Relaxed structures: FeNiCl4

In FeNiCl4, every Cl atom was replaced by Br or I. Each began in the structure of FeNiCl4, and the atoms and the lattice relaxed within its symmetry.

FeNiBr4 (C2/m), held on the lattice of FeNiCl4, spin-polarized, relaxed in rev-vdW-DF2 (VASP):
{"group": "C2/m", "cell": {"a": 11.63, "b": 3.47, "c": 6.057, "beta": 100.17}, "sites": [["Br", "4i", 0.1275, 0, 0.3786], ["Br", "4i", 0.1309, 0.5, 0.8707], ["Fe", "2a", 0, 0, 0], ["Ni", "2d", 0, 0.5, 0.5]]}
